Relaxed structures: Na3HF2

In Na3HF2, a fraction x of the F atoms was replaced by Cl. Every composition used one cell of 12 atoms with 4 of these sites, and the atoms and the lattice relaxed.

Na3HF2 (P-3m1), relaxed in HSE06:
{"group": "P-3m1", "cell": {"a": 3.312, "c": 8.121}, "sites": [["F", "2d", "1/3", "2/3", 0.1638], ["H", "1b", 0, 0, 0.5], ["Na", "1a", 0, 0, 0], ["Na", "2d", "1/3", "2/3", 0.6717]]}

Na3HF2 (P-3m1), relaxed in PBEsol:
{"group": "P-3m1", "cell": {"a": 3.306, "c": 8.098}, "sites": [["F", "2d", "1/3", "2/3", 0.1638], ["H", "1b", 0, 0, 0.5], ["Na", "1a", 0, 0, 0], ["Na", "2d", "1/3", "2/3", 0.6715]]}

Na3HF2 (P-3m1), relaxed in HSEsol:
{"group": "P-3m1", "cell": {"a": 3.277, "c": 8.039}, "sites": [["F", "2d", "1/3", "2/3", 0.1632], ["H", "1b", 0, 0, 0.5], ["Na", "1a", 0, 0, 0], ["Na", "2d", "1/3", "2/3", 0.6725]]}

Na6H2ClF3 (Cm), relaxed in PBEsol:
{"group": "Cm", "cell": {"a": 17.825, "b": 3.448, "c": 6.01, "beta": 109.45}, "sites": [["Cl", "2a", 0.0822, 0, 0.4152], ["F", "2a", 0.0811, 0.5, 0.914], ["F", "2a", 0.4121, 0.5, 0.5837], ["F", "2a", 0.4143, 0, 0.074], ["H", "2a", 0.2546, 0.5, 0.7616], ["H", "2a", 0.2559, 0, 0.2502], ["Na", "2a", 0.1674, 0, 0.86], ["Na", "2a", 0.1784, 0.5, 0.319], ["Na", "2a", 0.3326, 0, 0.6777], ["Na", "2a", 0.3402, 0.5, 0.1618], ["Na", "2a", 0.4862, 0, 0.5102], ["Na", "2a", 0.495, 0.5, 0.9724]]}

Na6H2ClF3 (Cm), relaxed in r2SCAN:
{"group": "Cm", "cell": {"a": 17.757, "b": 3.44, "c": 5.983, "beta": 109.4}, "sites": [["Cl", "2a", 0.0817, 0, 0.4147], ["F", "2a", 0.0807, 0.5, 0.9136], ["F", "2a", 0.412, 0.5, 0.5836], ["F", "2a", 0.4146, 0, 0.0735], ["H", "2a", 0.2549, 0.5, 0.7622], ["H", "2a", 0.2562, 0, 0.2508], ["Na", "2a", 0.1671, 0, 0.8605], ["Na", "2a", 0.1783, 0.5, 0.3189], ["Na", "2a", 0.3331, 0, 0.6778], ["Na", "2a", 0.3408, 0.5, 0.1625], ["Na", "2a", 0.4858, 0, 0.5105], ["Na", "2a", 0.4947, 0.5, 0.9712]]}

Na6H2ClF3 (Cm), relaxed in HSEsol:
{"group": "Cm", "cell": {"a": 17.712, "b": 3.425, "c": 5.97, "beta": 109.42}, "sites": [["Cl", "2a", 0.0819, 0, 0.4148], ["F", "2a", 0.0808, 0.5, 0.9136], ["F", "2a", 0.4124, 0.5, 0.5841], ["F", "2a", 0.4143, 0, 0.0733], ["H", "2a", 0.2546, 0.5, 0.7616], ["H", "2a", 0.2561, 0, 0.2505], ["Na", "2a", 0.1669, 0, 0.8602], ["Na", "2a", 0.1783, 0.5, 0.3188], ["Na", "2a", 0.333, 0, 0.6781], ["Na", "2a", 0.3408, 0.5, 0.1621], ["Na", "2a", 0.486, 0, 0.5113], ["Na", "2a", 0.4948, 0.5, 0.9717]]}

Na3HClF (C2/m), relaxed in PBEsol:
{"group": "C2/m", "cell": {"a": 18.258, "b": 3.558, "c": 6.46, "beta": 109.7}, "sites": [["Cl", "4i", 0.0933, 0, 0.4174], ["F", "4i", 0.0834, 0.5, 0.916], ["H", "4i", 0.2471, 0, 0.2145], ["Na", "2a", 0, 0, 0], ["Na", "2d", 0, 0.5, 0.5], ["Na", "4i", 0.1633, 0, 0.8561], ["Na", "4i", 0.1785, 0.5, 0.2803]]}

Na3HClF (C2/m), relaxed in r2SCAN:
{"group": "C2/m", "cell": {"a": 18.25, "b": 3.559, "c": 6.435, "beta": 109.62}, "sites": [["Cl", "4i", 0.0928, 0, 0.4169], ["F", "4i", 0.0834, 0.5, 0.9163], ["H", "4i", 0.247, 0, 0.2151], ["Na", "2a", 0, 0, 0], ["Na", "2d", 0, 0.5, 0.5], ["Na", "4i", 0.163, 0, 0.8563], ["Na", "4i", 0.178, 0.5, 0.2804]]}

Na3HClF (C2/m), relaxed in HSEsol:
{"group": "C2/m", "cell": {"a": 18.173, "b": 3.541, "c": 6.424, "beta": 109.66}, "sites": [["Cl", "4i", 0.093, 0, 0.4173], ["F", "4i", 0.0836, 0.5, 0.9171], ["H", "4i", 0.2472, 0, 0.2151], ["Na", "2a", 0, 0, 0], ["Na", "2d", 0, 0.5, 0.5], ["Na", "4i", 0.1629, 0, 0.8567], ["Na", "4i", 0.1782, 0.5, 0.28]]}

Na6H2Cl3F (Cm), relaxed in PBEsol:
{"group": "Cm", "cell": {"a": 19.086, "b": 3.673, "c": 6.518, "beta": 109.57}, "sites": [["Cl", "2a", 0.0798, 0.5, 0.912], ["Cl", "2a", 0.0906, 0, 0.4167], ["Cl", "2a", 0.4072, 0.5, 0.5761], ["F", "2a", 0.4123, 0, 0.0836], ["H", "2a", 0.2506, 0, 0.2241], ["H", "2a", 0.2579, 0.5, 0.7714], ["Na", "2a", 0.1755, 0, 0.8482], ["Na", "2a", 0.1838, 0.5, 0.3246], ["Na", "2a", 0.3292, 0, 0.7153], ["Na", "2a", 0.3312, 0.5, 0.1471], ["Na", "2a", 0.4878, 0.5, 0.01], ["Na", "2a", 0.4941, 0, 0.4709]]}

Na6H2Cl3F (Cm), relaxed in r2SCAN:
{"group": "Cm", "cell": {"a": 19.086, "b": 3.682, "c": 6.512, "beta": 109.53}, "sites": [["Cl", "2a", 0.0798, 0.5, 0.9125], ["Cl", "2a", 0.0901, 0, 0.4168], ["Cl", "2a", 0.4074, 0.5, 0.5758], ["F", "2a", 0.4123, 0, 0.0829], ["H", "2a", 0.2508, 0, 0.2249], ["H", "2a", 0.258, 0.5, 0.7713], ["Na", "2a", 0.1754, 0, 0.8486], ["Na", "2a", 0.1835, 0.5, 0.3258], ["Na", "2a", 0.3296, 0, 0.7149], ["Na", "2a", 0.3316, 0.5, 0.1465], ["Na", "2a", 0.4876, 0.5, 0.0099], ["Na", "2a", 0.4939, 0, 0.47]]}

Na6H2Cl3F (Cm), relaxed in HSEsol:
{"group": "Cm", "cell": {"a": 19.015, "b": 3.661, "c": 6.486, "beta": 109.57}, "sites": [["Cl", "2a", 0.0797, 0.5, 0.9125], ["Cl", "2a", 0.0903, 0, 0.4169], ["Cl", "2a", 0.4074, 0.5, 0.5758], ["F", "2a", 0.4122, 0, 0.0826], ["H", "2a", 0.2508, 0, 0.225], ["H", "2a", 0.2579, 0.5, 0.7711], ["Na", "2a", 0.1753, 0, 0.8487], ["Na", "2a", 0.1837, 0.5, 0.3256], ["Na", "2a", 0.3295, 0, 0.7153], ["Na", "2a", 0.3315, 0.5, 0.1465], ["Na", "2a", 0.4876, 0.5, 0.0099], ["Na", "2a", 0.494, 0, 0.4701]]}

Na3HCl2 (P-3m1), relaxed in HSE06:
{"group": "P-3m1", "cell": {"a": 3.845, "c": 9.41}, "sites": [["Cl", "2d", "1/3", "2/3", 0.1784], ["H", "1b", 0, 0, 0.5], ["Na", "1a", 0, 0, 0], ["Na", "2d", "1/3", "2/3", 0.6439]]}

Na3HCl2 (P-3m1), relaxed in PBEsol:
{"group": "P-3m1", "cell": {"a": 3.811, "c": 9.349}, "sites": [["Cl", "2d", "1/3", "2/3", 0.1784], ["H", "1b", 0, 0, 0.5], ["Na", "1a", 0, 0, 0], ["Na", "2d", "1/3", "2/3", 0.6434]]}

Na3HCl2 (P-3m1), relaxed in HSEsol:
{"group": "P-3m1", "cell": {"a": 3.799, "c": 9.319}, "sites": [["Cl", "2d", "1/3", "2/3", 0.8219], ["H", "1b", 0, 0, 0.5], ["Na", "1a", 0, 0, 0], ["Na", "2d", "1/3", "2/3", 0.3562]]}
